Orthorhombic Hf2Ti2NbN5 from first principles

This crystal was derived from Zr2Ti2VN5 (Imm2; itself made from TiN by substitution) by replacing Zr by Hf, then replacing V by Nb.

PBEsol: plane-wave DFT, gave the structure
MACE-MPA-0: machine-learned potential, relaxed for itself

Computing times, on virtual CPUs of a shared Intel Xeon (Granite Rapids) server
Method | k-points | One run
PBEsol | 11×11×11 | 98 s on 6 CPUs
MACE-MPA-0 | n/a | under 1 s on 1 CPU
One run is the wall time to compute the 10-atom cell from scratch, at fixed geometry with those k-points, plus any analysis of its bands, orbitals and charges, which differs between methods.

The density of states is a broadened average over interpolated bands, and can be 20% or more from the value at the Fermi level itself.

Property | PBEsol | MACE-MPA-0
Formation energy (eV/atom) | −1.737 | −1.625
Volume per atom (Å³) | 10.46 | 10.80
Bulk modulus (GPa) | n/a | 262
Density of states at E_F (states/eV per atom) | 0.42 | n/a

It has no band gap in PBEsol.

At 0 K, MACE-MPA-0 finds no imaginary vibration in a supercell of 80 atoms.

The crystal is orthorhombic (Imm2). Its primitive cell in extended XYZ format, in Å:
10
Lattice="-3.0911 0 0 0 4.3715 0 1.5456 -2.1858 -7.7381" pbc="T T T"
N -1.546 0 -7.736
N -1.546 0 -1.483
N 0 2.186 -3.158
N -1.546 0 -4.639
N 0 2.186 -6.196
Ti 0 0 -0.013
Ti -1.546 2.186 -4.663
Nb -1.546 2.186 -1.53
Hf 0 0 -3.07
Hf 0 0 -6.203